Relaxed structures: Ce2CuS4

In Ce2CuS4, every Ce atom was replaced by Y, Nd or Lu. Each began in the structure of Ce2CuS4, and the atoms and the lattice relaxed within its symmetry.

Lu2CuS4 (I4/mmm), held on the lattice of Ce2CuS4, relaxed in PBEsol (VASP):
{"group": "I4/mmm", "cell": {"a": 4.367, "c": 14.736}, "sites": [["Cu", "2a", 0, 0, 0], ["Lu", "4e", 0, 0, 0.3654], ["S", "4c", 0, 0.5, 0], ["S", "4e", 0, 0, 0.187]]}
